Relaxed structures: TaNbCN

Biaxial strain was applied to TaNbCN in the (001) plane. Positive strain is tensile. Indices refer to the conventional cell of the ordered crystal (Pm). The atoms and the rest of the lattice relaxed, so that the only stress is the imposed one.

TaNbCN (Pm), relaxed in PW91 (SIESTA):
{"group": "Pm", "cell": {"a": 5.207, "b": 2.877, "c": 6.032, "beta": 90.01}, "sites": [["C", "1a", 0.3343, 0, 0.4978], ["C", "1a", 0.3374, 0, 0.0022], ["N", "1a", 0.8286, 0, 0.7539], ["N", "1a", 0.833, 0, 0.2461], ["Nb", "1b", 0.1687, 0.5, 0.7498], ["Nb", "1b", 0.6645, 0.5, 0.5007], ["Ta", "1b", 0.1693, 0.5, 0.25], ["Ta", "1b", 0.6642, 0.5, 0.9995]]}

TaNbCN (Pm), -1% biaxial strain in the (001) plane, relaxed in PBEsol (VASP):
{"group": "Pm", "cell": {"a": 5.099, "b": 2.824, "c": 6.002, "beta": 90.01}, "sites": [["C", "1a", 0.3345, 0, 0.4986], ["C", "1a", 0.3356, 0, 0.0014], ["N", "1a", 0.8292, 0, 0.7531], ["N", "1a", 0.8317, 0, 0.247], ["Nb", "1b", 0.1684, 0.5, 0.7497], ["Nb", "1b", 0.6663, 0.5, 0.5006], ["Ta", "1b", 0.1687, 0.5, 0.2502], ["Ta", "1b", 0.6657, 0.5, 0.9995]]}

TaNbCN (Pm), -1% biaxial strain in the (001) plane, relaxed in PW91 (SIESTA):
{"group": "Pm", "cell": {"a": 5.155, "b": 2.848, "c": 6.068, "beta": 90.01}, "sites": [["C", "1a", 0.3336, 0, 0.4977], ["C", "1a", 0.3364, 0, 0.0022], ["N", "1a", 0.8286, 0, 0.754], ["N", "1a", 0.8325, 0, 0.246], ["Nb", "1b", 0.169, 0.5, 0.7497], ["Nb", "1b", 0.6654, 0.5, 0.5007], ["Ta", "1b", 0.1696, 0.5, 0.2501], ["Ta", "1b", 0.665, 0.5, 0.9995]]}

TaNbCN (Pm), +1% biaxial strain in the (001) plane, relaxed in PBEsol (VASP):
{"group": "Pm", "cell": {"a": 5.202, "b": 2.881, "c": 5.933, "beta": 90.01}, "sites": [["C", "1a", 0.3357, 0, 0.4986], ["C", "1a", 0.3374, 0, 0.0014], ["N", "1a", 0.8295, 0, 0.7529], ["N", "1a", 0.8326, 0, 0.2471], ["Nb", "1b", 0.1679, 0.5, 0.7498], ["Nb", "1b", 0.6646, 0.5, 0.5006], ["Ta", "1b", 0.1681, 0.5, 0.2501], ["Ta", "1b", 0.6641, 0.5, 0.9996]]}

TaNbCN (Pm), +1% biaxial strain in the (001) plane, relaxed in PW91 (SIESTA):
{"group": "Pm", "cell": {"a": 5.259, "b": 2.906, "c": 5.998, "beta": 90.01}, "sites": [["C", "1a", 0.3348, 0, 0.4978], ["C", "1a", 0.3381, 0, 0.0022], ["N", "1a", 0.8287, 0, 0.7539], ["N", "1a", 0.8333, 0, 0.2461], ["Nb", "1b", 0.1686, 0.5, 0.7498], ["Nb", "1b", 0.6636, 0.5, 0.5006], ["Ta", "1b", 0.1693, 0.5, 0.25], ["Ta", "1b", 0.6635, 0.5, 0.9996]]}

TaNbCN (Pm), +2% biaxial strain in the (001) plane, relaxed in PBEsol (VASP):
{"group": "Pm", "cell": {"a": 5.253, "b": 2.909, "c": 5.901, "beta": 90.01}, "sites": [["C", "1a", 0.3361, 0, 0.4986], ["C", "1a", 0.3381, 0, 0.0014], ["N", "1a", 0.8295, 0, 0.7529], ["N", "1a", 0.8329, 0, 0.2471], ["Nb", "1b", 0.1679, 0.5, 0.7498], ["Nb", "1b", 0.6639, 0.5, 0.5005], ["Ta", "1b", 0.1681, 0.5, 0.25], ["Ta", "1b", 0.6634, 0.5, 0.9996]]}

TaNbCN (Pm), +2% biaxial strain in the (001) plane, relaxed in PW91 (SIESTA):
{"group": "Pm", "cell": {"a": 5.311, "b": 2.934, "c": 5.966, "beta": 90.01}, "sites": [["C", "1a", 0.3352, 0, 0.4978], ["C", "1a", 0.3388, 0, 0.0022], ["N", "1a", 0.8288, 0, 0.7539], ["N", "1a", 0.8337, 0, 0.2461], ["Nb", "1b", 0.1686, 0.5, 0.7499], ["Nb", "1b", 0.6628, 0.5, 0.5006], ["Ta", "1b", 0.1693, 0.5, 0.2499], ["Ta", "1b", 0.6627, 0.5, 0.9996]]}

TaNbCN (Pm), +2% biaxial strain in the (001) plane, other dimensions held, relaxed in PBEsol (VASP):
{"group": "Pm", "cell": {"a": 5.253, "b": 2.909, "c": 5.966, "beta": 90.01}, "sites": [["C", "1a", 0.3357, 0, 0.4984], ["C", "1a", 0.3379, 0, 0.0015], ["N", "1a", 0.8291, 0, 0.7532], ["N", "1a", 0.8326, 0, 0.2469], ["Nb", "1b", 0.1683, 0.5, 0.7499], ["Nb", "1b", 0.6641, 0.5, 0.5006], ["Ta", "1b", 0.1686, 0.5, 0.25], ["Ta", "1b", 0.6638, 0.5, 0.9996]]}

TaNbCN (Pm), +2% biaxial strain in the (001) plane, other dimensions held, relaxed in PW91 (SIESTA):
{"group": "Pm", "cell": {"a": 5.311, "b": 2.934, "c": 6.032, "beta": 90.01}, "sites": [["C", "1a", 0.3348, 0, 0.4976], ["C", "1a", 0.3386, 0, 0.0024], ["N", "1a", 0.8283, 0, 0.7542], ["N", "1a", 0.8334, 0, 0.2459], ["Nb", "1b", 0.169, 0.5, 0.7499], ["Nb", "1b", 0.663, 0.5, 0.5006], ["Ta", "1b", 0.1698, 0.5, 0.2499], ["Ta", "1b", 0.6631, 0.5, 0.9996]]}
